Relaxed structures: Ni2Se3S

Sheets with different numbers of layers were taken from layered Ni2Se3S, stacked as in the bulk. Each sheet stands free in vacuum, and its atoms and in-plane lattice relaxed.

Ni2Se3S (C2/m), relaxed in r2SCAN+D3(BJ):
{"group": "C2/m", "cell": {"a": 11.509, "b": 3.491, "c": 11.574, "beta": 116.78}, "sites": [["Ni", "4i", 0.1203, 0, 0.3719], ["Ni", "4i", 0.1242, 0.5, 0.8713], ["S", "4i", 0.0952, 0.5, 0.2361], ["Se", "4i", 0.11, 0, 0.7276], ["Se", "4i", 0.144, 0, 0.0177], ["Se", "4i", 0.1476, 0.5, 0.5218]]}

Ni2Se3S (C2/m), relaxed in rVV10:
{"group": "C2/m", "cell": {"a": 11.671, "b": 3.575, "c": 11.725, "beta": 116.08}, "sites": [["Ni", "4i", 0.1203, 0, 0.3707], ["Ni", "4i", 0.1237, 0.5, 0.8717], ["S", "4i", 0.0953, 0.5, 0.2351], ["Se", "4i", 0.1103, 0, 0.7274], ["Se", "4i", 0.1438, 0, 0.019], ["Se", "4i", 0.1471, 0.5, 0.5218]]}

A sheet of Ni2Se3S (C2/m), 1 layer, relaxed in r2SCAN+D3(BJ):
12
Lattice="3.4302 0 0 0 11.8782 0 0 0 15.6368" pbc="T T F"
Se 1.715 3.937 6.416
Se 0 6.984 6.531
Se 0 0.92 6.586
S 1.715 9.898 6.78
Ni 0 2.989 7.739
Ni 1.715 5.902 7.747
Ni 0 8.924 7.89
Ni 1.715 11.836 7.898
S 0 4.928 8.857
Se 1.715 2.028 9.051
Se 1.715 7.842 9.106
Se 0 10.889 9.221

A sheet of Ni2Se3S (C2/m), 1 layer, relaxed in rVV10:
12
Lattice="3.4933 0 0 0 12.1188 0 0 0 15.6368" pbc="T T F"
Se 1.747 4.016 6.379
Se 0 7.129 6.509
Se 0 0.943 6.565
S 1.747 10.102 6.778
Ni 0 3.052 7.734
Ni 1.747 6.018 7.742
Ni 0 9.108 7.895
Ni 1.747 12.074 7.903
S 0 5.024 8.858
Se 1.747 2.065 9.072
Se 1.747 7.997 9.128
Se 0 11.11 9.257

A sheet of Ni2Se3S (C2/m), 2 layers, relaxed in r2SCAN+D3(BJ):
24
Lattice="3.4597 0 0 0 11.9895 0 0 0 20.5983" pbc="T T F"
Se 1.73 3.965 6.445
Se 0 7.024 6.525
Se 0 0.969 6.584
S 1.73 10.004 6.73
Ni 0 3.027 7.773
Ni 1.73 5.949 7.762
Ni 0 9.023 7.837
Ni 1.73 11.958 7.867
S 0 4.984 8.859
Se 1.73 2.036 9.039
Se 1.73 7.952 9.028
Se 0 10.994 9.133
Se 0 6.946 11.465
Se 1.73 3.914 11.559
Se 1.73 9.988 11.57
S 0 0.967 11.74
Ni 1.73 5.982 12.732
Ni 1.73 0.001 12.837
Ni 0 2.924 12.825
Ni 0 8.917 12.762
S 1.73 7.936 13.869
Se 0 4.982 14.015
Se 0 10.916 14.073
Se 1.73 1.986 14.153

A sheet of Ni2Se3S (C2/m), 2 layers, relaxed in rVV10:
24
Lattice="3.5349 0 0 0 12.2528 0 0 0 20.5983" pbc="T T F"
Se 1.767 4.045 6.403
Se 0 0.999 6.544
Se 0 7.172 6.478
S 1.767 10.225 6.693
Ni 1.767 6.075 7.74
Ni 0 3.094 7.761
Ni 0 9.224 7.805
Ni 1.767 12.218 7.845
S 0 5.092 8.85
Se 1.767 2.078 9.046
Se 1.767 8.126 9.018
Se 0 11.233 9.132
Se 0 7.101 11.466
Se 1.767 4.003 11.552
Se 1.767 10.208 11.58
S 0 0.989 11.748
Ni 0 2.987 12.837
Ni 1.767 6.116 12.753
Ni 0 9.11 12.794
Ni 1.767 0.007 12.858
S 1.767 8.109 13.905
Se 0 5.082 14.054
Se 0 11.162 14.12
Se 1.767 2.036 14.196
